Monoclinic Sr2MnOF6 from first principles

The starting structure is that of Ba2TiOF6 (Cc), with Ti replaced by Mn, and Ba replaced by Sr.

VASP relaxed the atoms and the lattice in PBE+U, with PBE PAW potentials (O, F, Mn_pv, Sr_sv), a 520 eV cutoff, Gaussian smearing of 0.05 eV, U = 3.9 eV on Mn d and 4×4×4 k-points along the computed cell's own vectors. r2SCAN was run once at that geometry, with no U, from the same starting spins. The spins are collinear and spin–orbit coupling is left out, so no moment has an orbital part. An atom's moment is the part within a sphere round it, so the atoms' moments needn't add up to the cell's. In a test, such moments on V to Ni lay typically 0.2 to 0.4 μB from measured ordered moments. In a test, a search of spin orders like the one below ended with antiparallel spins for three in four known antiferromagnets, and with parallel ones for seven in eight ferromagnets.

Computing times, on virtual CPUs of a shared Intel Xeon server
Method | k-points | Work | Runs | Total CPU time
PBE+U (VASP) | 4×4×4 | 1 cell of 20 atoms, relaxed | 3 | 2 h
r2SCAN (VASP) | 4×4×4 | 1 cell of 20 atoms, fixed geometry | 1 | 1.8 h
A total includes any relaxation, mostly from another method's geometry, and further runs for band edges, spin states, other properties or references, whose cells and meshes can differ.

The PBE+U formation energy is against the pure elements, each relaxed by the same method but with no U on Mn. It includes the fitted corrections of Wang et al. (2021) that the Materials Project uses: −0.687 eV for each O, −0.462 eV for each F and −1.668 eV for each Mn. In a test on known compounds, such values lay typically 0.05 eV per atom from measured enthalpies, and over 0.18 in one case of ten. It doesn't show whether the crystal is stable against other compounds.

The crystal is monoclinic, Cc (No. 9), with a = 11.026 Å, b = 8.916 Å, c = 6.848 Å, β = 125.9°. These and the sites are of the conventional cell, and the computed one has 20 atoms.

Element | Site | Position | Spin moment in PBE+U (μB) | Spin moment in r2SCAN (μB)
O | 4a | 0.1731, 0.5801, 0.1446 | 0.00 | 0.10
F | 4a | 0.1111, 0.0391, 0.8826 | 0.00 | 0.00
F | 4a | 0.4882, 0.0971, 0.2525 | −0.01 | 0.01
F | 4a | 0.2799, 0.3307, 0.0686 | −0.01 | 0.01
F | 4a | 0.0740, 0.3193, 0.2237 | −0.01 | 0.00
F | 4a | 0.3552, 0.5985, 0.0193 | −0.01 | 0.00
F | 4a | 0.3073, 0.1379, 0.7234 | 0.00 | 0.00
Mn | 4a | 0.1731, 0.4987, 0.3952 | 2.99 | 2.80
Sr | 4a | 0.2920, 0.1190, 0.3408 | 0.00 | 0.00
Sr | 4a | 0.4951, 0.6750, 0.4924 | 0.00 | 0.00

Property | Method and value
Net spin moment of the 20-atom cell | PBE+U gives 6.00 μB, r2SCAN gives 5.99 μB
Formation energy | PBE+U gives −3.428 eV/atom
Volume | PBE+U gives 13.64 Å³ per atom

In PBE+U the state given has parallel spins, and a gap at the computed k-points. Its spins started with sizes of 5 μB on Mn. The crystal was first relaxed from a start with parallel spins, and one other pattern of signs was then tried at that geometry. The first state is the one given. The other had antiparallel spins that cancel, and lay 8 meV per atom of Mn above it. So small a difference leaves the true order open. The relaxation kept the symmetry of the atoms and their starting spins. Any distortions of under 0.02 Å were then averaged out.